Orthorhombic Zr2CrRh from first principles

Zr2CrRh was modelled from Zr2MnRh (P4/mmm) by rearranging the Mn and Rh atoms into a pattern of space group Cmmm, then replacing Mn by Cr.

How was it computed?
The geometry is from r2SCAN (VASP, 500 eV cutoff) under symmetry constraints. Values from PBEsol (GPAW), the machine-learned potential MACE-MPA-0 and BEEF-vdW (VASP) follow a separate relaxation.

Computing times, on virtual CPUs of a shared AMD EPYC server
Method | k-points | One run
r2SCAN (VASP) | 7×7×12 | not given
PBEsol (GPAW) | 7×7×12 | 6.7 min on 8 CPUs
BEEF-vdW (VASP) | 7×7×12 | not given
MACE-MPA-0 | n/a | under 1 s on 1 CPU
PBEsol+DMFT (w2dynamics) | 10×6×6 | not given
One run is the wall time to compute the 8-atom cell from scratch, at fixed geometry with those k-points, plus any analysis of its bands, orbitals and charges, which differs between methods. DMFT's k-points and times are for primitive cells, which can have fewer atoms, and one run covers its bands and all the iterations of its loop.

r2SCAN tends to overstate a metal's moments. BEEF-vdW is a GGA with nonlocal correlation for dispersion forces, fitted with surface chemistry in mind. The density of states is a broadened average over interpolated bands, and can be 20% or more from the value at the Fermi level itself. The spins were started parallel, and another order may lie lower.

Where are the atoms?
Orthorhombic, Cmmm (No. 65), with a = 6.566 Å, b = 12.961 Å, c = 3.303 Å
Cr 4j (0, 0.3800, 1/2)
Rh 4j (0, 0.1290, 1/2)
Zr 4g (0.250, 0, 0), 4e (1/4, 1/4, 0)

What does the calculation predict?
Property | r2SCAN | PBEsol | MACE-MPA-0 | BEEF-vdW
Formation energy (eV/atom) | −0.337 | n/a | −0.330 | −0.346
Spin moment per atom (μB) | 0.32 | 0.19 | n/a | 0.22
Volume per atom (Å³) | 17.57 | 16.75 | 17.47 | 17.55
Bulk modulus (GPa) | n/a | n/a | 124 | n/a
Density of states at E_F (states/eV per atom) | 0.87 | 0.91 | n/a | 0.91

It has no band gap in r2SCAN, and the states at the Fermi level are mainly Cr d and Zr d. Dynamical mean-field theory (PBEsol+DMFT in w2dynamics; U = 4.5 eV and J = 0.7 eV on Cr d; U = 4.5 eV and J = 0.67 eV on Rh d) describes the paramagnet at 600 K. Such results depend on U and J. The paramagnet is a metal whose quasiparticles are damped, so its mass enhancement is rough. It has a mass enhancement of 1.9 and unscreened d moments of up to 1.3 μB.

What is known of its stability?
At 0 K, MACE-MPA-0 finds no imaginary vibration in a supercell of 32 atoms.